Relaxed structures: VPtSSe3

Sheets with different numbers of (100) layers were taken from layered VPtSSe3, stacked as in the bulk. Indices refer to the conventional cell of the ordered crystal (Pm). Each sheet stands free in vacuum, and its atoms and in-plane lattice relaxed.

A sheet of VPtSSe3 (Pm), 1 layer, spin-polarized, relaxed in PBE+D3(BJ) (VASP):
6
Lattice="3.4924 0 0 0 5.836 0 0 0 16.158" pbc="T T F"
S 1.746 4.976 6.454
Se 0 1.936 6.685
V 0 5.509 7.935
Pt 1.746 3.111 8.024
Se 1.746 0.946 9.312
Se 0 3.948 9.713

A sheet of VPtSSe3 (Pm), 2 layers, spin-polarized, relaxed in PBE+D3(BJ) (VASP):
12
Lattice="3.5171 0 0 0 5.8464 0 0 0 21.6602" pbc="T T F"
S 1.759 4.987 6.418
Se 0 1.934 6.622
V 0 5.515 7.892
Pt 1.759 3.117 7.953
Se 1.759 0.954 9.263
Se 0 3.912 9.618
S 1.759 4.876 12.035
Se 0 1.777 12.255
V 0 5.361 13.501
Pt 1.759 2.958 13.576
Se 1.759 0.789 14.862
Se 0 3.789 15.262
